Crystal record: MgCu2Zn3 (P6/mmm)

This crystal was built from MgPd2Zn3 (P6/mmm) by replacing Pd by Cu.

Method
Structure relaxed by r2SCAN in our DFT code. Relaxed separately: the hybrid HSE06 (our DFT code).

Computing times, on virtual CPUs of a shared AMD EPYC server
Method | k-points | One run
r2SCAN (our DFT code) | 9×9×9 | 41 s on 1 CPU
OFR2 (VASP) | 9×9×9 | not given
r2SCAN+SOC (our DFT code) | 9×9×9 | 79 s on 1 CPU
HSE06 (our DFT code) | 7×7×7 | 42 s on 4 CPUs
HISS+SOC (our DFT code) | 7×7×7 | 85 s on 12 CPUs
One run is the wall time to compute the 6-atom cell from scratch, at fixed geometry with those k-points, plus any analysis of its bands, orbitals and charges, which differs between methods.

The plasma energy is the unscreened one, from the bands' slopes on the Fermi surface, which was sampled on a fine grid of its own, and not on the k-mesh. It is not the plasmon's energy, which is shifted by transitions between bands. Among metals that have been measured, Drude fits to optical data mostly come within 10% of such values for simple and noble metals. They are up to about 40% lower for transition metals and their compounds, and lower still for strongly correlated ones. The mean over directions is a root mean square. The resistivity is only the part that phonons cause in a perfect, ordered crystal, by the Boltzmann equation with harmonic phonons and no thermal expansion. In tests, half of 74 compounds measured 1.1 to 2 times r2SCAN's value, or 1.2 to 2.1 times PBEsol's, in part from their defects. A quarter measured more, carbides often several times as much, and a few about a third less than was computed. The mean over directions is the inverse of the mean conductivity, and is near a polycrystal's value. HSE06 tends to make a metal's bands too wide and its moments too large, so a GGA is often nearer to measurement.

Structure
data_MgCu2Zn3
_symmetry_space_group_name_H-M 'P6/mmm'
_symmetry_Int_Tables_number 191
_cell_length_a 5.003
_cell_length_b 5.003
_cell_length_c 4.078
_cell_angle_alpha 90
_cell_angle_beta 90
_cell_angle_gamma 120
loop_
_atom_site_label
_atom_site_fract_x
_atom_site_fract_y
_atom_site_fract_z
Mg1 0 0 0
Zn1 0 0.5 0.5
Cu1 0.3333 0.6667 0

Stability
At 0 K, r2SCAN finds no imaginary vibration in a supercell of 72 atoms, though the machine-learned potential PET-OMAD-S finds a vibration that is very soft or unstable.

Properties
Method | Formation energy (eV/atom) | Volume per atom (Å³) | Resistivity from phonons at 300 K (mean over directions), in μΩ cm | Drude plasma energy (mean over directions), in eV
r2SCAN | −0.107 | 14.73 | 9.66 | 6.81
HSE06 | −0.102 | 15.41 | n/a | n/a

It has no band gap in r2SCAN. It has none in HSE06 or HISS+SOC either.